Relaxed structures: CsHgBiF6

Films of CsHgBiF6 with (11-20) faces were cut to different thicknesses. Each has the bulk's composition, and bare surfaces. The in-plane lattice was held at the bulk's, and all atoms relaxed.

CsHgBiF6 (P312), relaxed in r2SCAN:
{"group": "P312", "cell": {"a": 6.269, "c": 6.14}, "sites": [["Bi", "1d", "1/3", "2/3", 0.5], ["Cs", "1a", 0, 0, 0], ["F", "6l", 0.0059, 0.3875, 0.6967], ["Hg", "1f", "2/3", "1/3", 0.5]]}

CsHgBiF6 (P312), relaxed in PBEsol:
{"group": "P312", "cell": {"a": 6.239, "c": 6.143}, "sites": [["Bi", "1d", "1/3", "2/3", 0.5], ["Cs", "1a", 0, 0, 0], ["F", "6l", 0.0059, 0.3856, 0.6971], ["Hg", "1f", "2/3", "1/3", 0.5]]}

CsHgBiF6 (P312), relaxed in r2SCAN+D4:
{"group": "P312", "cell": {"a": 6.266, "c": 6.042}, "sites": [["Bi", "1d", "1/3", "2/3", 0.5], ["Cs", "1a", 0, 0, 0], ["F", "6l", 0.0058, 0.388, 0.6997], ["Hg", "1f", "2/3", "1/3", 0.5]]}

The (11-20) surface of CsHgBiF6 (P312), 6.2 Å film, relaxed in r2SCAN:
18
Lattice="6.1418 0 0 0 10.8569 0 0 0 18.5624" pbc="T T F"
F 4.917 7.74 6.822
F 4.727 0.467 7.4
Bi 3.099 1.881 7.613
F 4.546 3.341 7.558
Hg 3.627 9.058 7.557
F 2.171 10.426 7.975
Cs 6.048 5.645 8.491
F 1.761 3.297 8.662
F 2.614 7.003 8.957
F 3.528 1.574 9.606
F 4.381 8.725 9.901
Cs 0.094 0.217 10.072
F 3.971 4.997 10.588
Bi 3.042 7.309 10.949
Hg 2.515 3.629 11.005
F 1.596 8.769 11.004
F 1.415 5.895 11.162
F 1.224 2.312 11.741

The (11-20) surface of CsHgBiF6 (P312), 6.2 Å film, relaxed in PBEsol:
18
Lattice="6.1433 0 0 0 10.8068 0 0 0 18.5624" pbc="T T F"
F 4.681 3.336 7.043
F 4.694 7.543 6.976
F 4.825 0.334 7.371
Bi 3.29 1.872 7.503
Hg 3.564 9.004 7.697
F 2.25 10.506 8.149
Cs 6.061 5.457 8.407
F 1.907 3.287 8.502
F 2.17 7.291 9.101
F 3.973 1.888 9.461
F 4.236 8.691 10.061
Cs 0.082 0.054 10.156
F 3.893 5.103 10.414
Hg 2.579 3.6 10.865
Bi 2.853 7.275 11.059
F 1.319 5.738 11.192
F 1.462 8.739 11.519
F 1.449 2.14 11.587

The (11-20) surface of CsHgBiF6 (P312), 6.2 Å film, relaxed in HSE06:
18
Lattice="6.2285 0 0 0 10.9017 0 0 0 18.5624" pbc="T T F"
F 4.816 7.668 6.945
F 4.685 3.352 7.145
F 4.816 0.395 7.313
Bi 3.278 1.899 7.505
Hg 3.611 9.082 7.63
F 2.254 10.54 8.048
Cs 6.141 5.528 8.422
F 1.955 3.342 8.538
F 2.323 7.252 9.104
F 3.906 1.801 9.459
F 4.273 8.793 10.025
Cs 0.087 0.078 10.141
F 3.974 5.089 10.514
Hg 2.617 3.631 10.932
Bi 2.95 7.35 11.058
F 1.413 5.846 11.25
F 1.544 8.803 11.417
F 1.413 2.217 11.617

The (11-20) surface of CsHgBiF6 (P312), 9.4 Å film, relaxed in r2SCAN:
27
Lattice="6.1418 0 0 0 10.8569 0 0 0 21.6819" pbc="T T F"
F 4.578 7.626 6.705
F 4.811 0.402 7.301
F 4.67 3.341 7.314
Bi 3.283 1.834 7.631
Hg 3.571 9.079 7.646
Cs 0.056 5.65 8.217
F 2.384 10.627 8.407
F 2.028 3.287 8.87
F 2.056 7.632 8.883
F 4.058 1.779 9.57
F 4.544 8.562 9.851
F 4.474 5.373 10.595
Hg 3.071 3.58 10.841
Bi 3.071 7.246 10.841
Cs 0 10.786 10.841
F 1.668 5.373 11.087
F 1.598 8.562 11.831
F 2.084 1.779 12.112
F 4.113 3.287 12.812
F 4.086 7.632 12.799
F 3.757 10.627 13.275
Cs 6.086 5.65 13.465
Hg 2.571 9.079 14.036
Bi 2.859 1.834 14.051
F 1.331 0.402 14.381
F 1.472 3.341 14.368
F 1.564 7.626 14.977

The (11-20) surface of CsHgBiF6 (P312), 9.4 Å film, relaxed in PBEsol:
27
Lattice="6.1433 0 0 0 10.8068 0 0 0 21.6819" pbc="T T F"
F 4.601 7.57 6.727
F 4.832 0.377 7.24
F 4.721 3.334 7.184
Bi 3.346 1.837 7.624
Hg 3.574 9.019 7.642
Cs 0.056 5.604 8.185
F 2.39 10.578 8.353
F 2.072 3.295 8.873
F 2.08 7.514 8.852
F 4.16 1.811 9.556
F 4.525 8.584 9.877
F 4.466 5.37 10.521
Hg 3.072 3.572 10.841
Bi 3.072 7.217 10.841
Cs 0 10.725 10.841
F 1.677 5.37 11.161
F 1.619 8.584 11.805
F 1.984 1.811 12.126
F 4.071 3.295 12.809
F 4.063 7.514 12.83
F 3.753 10.578 13.329
Cs 6.087 5.604 13.497
Hg 2.57 9.019 14.04
Bi 2.798 1.837 14.058
F 1.311 0.377 14.442
F 1.422 3.334 14.498
F 1.542 7.57 14.954

The (11-20) surface of CsHgBiF6 (P312), 9.4 Å film, relaxed in HSE06:
27
Lattice="6.2285 0 0 0 10.9017 0 0 0 21.6819" pbc="T T F"
F 4.586 7.631 6.701
F 4.786 0.41 7.099
F 4.738 3.338 7.156
Bi 3.354 1.862 7.578
Hg 3.545 9.082 7.59
Cs 0.055 5.643 8.096
F 2.386 10.663 8.254
F 2.124 3.338 8.907
F 2.079 7.579 8.873
F 4.179 1.781 9.475
F 4.498 8.702 9.855
F 4.477 5.429 10.407
Hg 3.114 3.618 10.841
Bi 3.114 7.288 10.841
Cs 0 10.804 10.841
F 1.751 5.429 11.274
F 1.731 8.702 11.827
F 2.049 1.781 12.207
F 4.105 3.338 12.775
F 4.15 7.579 12.809
F 3.842 10.663 13.428
Cs 6.174 5.643 13.586
Bi 2.874 1.862 14.104
Hg 2.683 9.082 14.092
F 1.491 3.338 14.526
F 1.442 0.41 14.583
F 1.643 7.631 14.981

The (11-20) surface of CsHgBiF6 (P312), 12.5 Å film, relaxed in r2SCAN:
36
Lattice="6.1418 0 0 0 10.8569 0 0 0 24.8014" pbc="T T F"
F 4.094 7.442 7.016
F 5.027 3.092 7.711
Bi 3.445 1.772 7.82
F 4.818 0.114 7.921
Hg 3.243 8.987 7.944
Cs 6.073 5.771 8.445
F 2.047 3.396 8.516
F 2.16 10.658 8.472
F 1.724 7.927 9.639
F 3.729 1.791 9.87
F 3.651 5.498 10.04
F 4.38 8.184 10.019
Hg 2.354 3.733 10.729
Cs 0.064 10.519 10.735
F 1.149 5.587 11.291
Bi 2.94 7.224 11.273
F 1.428 2.144 11.952
F 2.529 9.301 12.092
F 3.613 3.873 12.709
F 4.714 7.572 12.849
F 4.993 0.159 13.51
Bi 3.202 1.796 13.528
Cs 6.078 5.091 14.067
Hg 3.787 9.162 14.072
F 2.491 0.069 14.762
F 1.761 2.755 14.782
F 2.413 7.219 14.932
F 4.418 2.499 15.163
F 3.981 5.229 16.329
F 4.095 8.825 16.285
Cs 0.069 0.342 16.357
Hg 2.899 3.559 16.857
F 1.324 5.543 16.88
Bi 2.697 7.2 16.982
F 1.115 8.52 17.09
F 2.048 2.014 17.785

The (11-20) surface of CsHgBiF6 (P312), 12.5 Å film, relaxed in PBEsol:
36
Lattice="6.1433 0 0 0 10.8068 0 0 0 24.8014" pbc="T T F"
F 4.311 7.433 6.964
F 4.996 3.215 7.208
F 4.934 0.185 7.599
Bi 3.524 1.814 7.628
Hg 3.424 8.983 7.836
Cs 0.057 5.634 8.311
F 2.332 10.63 8.403
F 2.09 3.318 8.512
F 1.801 7.819 9.396
F 4.109 1.906 9.62
F 3.885 5.412 9.992
F 4.462 8.344 10.003
Cs 0.138 10.592 10.582
Hg 2.678 3.662 10.701
Bi 2.977 7.194 11.104
F 1.382 5.497 11.313
F 1.746 2.002 11.787
F 2.175 9.026 12.128
F 3.968 3.622 12.673
F 4.397 7.405 13.015
F 4.761 0.093 13.488
Bi 3.166 1.791 13.698
Hg 3.465 9.065 14.1
Cs 6.006 5.189 14.219
F 2.258 0.008 14.809
F 1.682 2.94 14.799
F 2.035 7.309 15.182
F 4.342 2.415 15.406
F 4.053 8.722 16.29
F 3.811 5.227 16.398
Cs 6.086 0.231 16.491
Hg 2.719 3.579 16.966
F 1.209 5.589 17.202
Bi 2.62 7.218 17.173
F 1.147 8.619 17.594
F 1.833 2.029 17.837

The (11-20) surface of CsHgBiF6 (P312), 12.5 Å film, relaxed in r2SCAN+D4:
36
Lattice="6.0446 0 0 0 10.8506 0 0 0 24.8014" pbc="T T F"
F 3.974 7.42 7.008
Bi 3.389 1.762 7.847
F 4.993 3.058 7.771
F 4.748 0.093 7.95
Hg 3.162 8.978 7.953
Cs 5.984 5.782 8.42
F 2.02 3.419 8.518
F 2.091 10.656 8.484
F 1.676 7.932 9.665
F 3.638 1.769 9.903
F 4.327 8.162 10.001
F 3.594 5.492 10.051
Hg 2.278 3.737 10.736
Cs 0.046 10.507 10.759
F 1.098 5.609 11.28
Bi 2.903 7.22 11.284
F 1.341 2.169 11.973
F 2.521 9.315 12.082
F 3.523 3.89 12.72
F 4.704 7.594 12.829
F 4.947 0.183 13.522
Bi 3.142 1.795 13.518
Cs 5.999 5.081 14.043
Hg 3.767 9.163 14.065
F 2.451 0.067 14.75
F 1.718 2.737 14.8
F 2.406 7.194 14.899
F 4.369 2.507 15.136
F 3.953 5.231 16.317
F 4.025 8.844 16.283
Cs 0.061 0.356 16.381
Hg 2.883 3.552 16.849
F 1.296 5.519 16.852
Bi 2.655 7.188 16.955
F 1.052 8.484 17.031
F 2.071 1.994 17.793
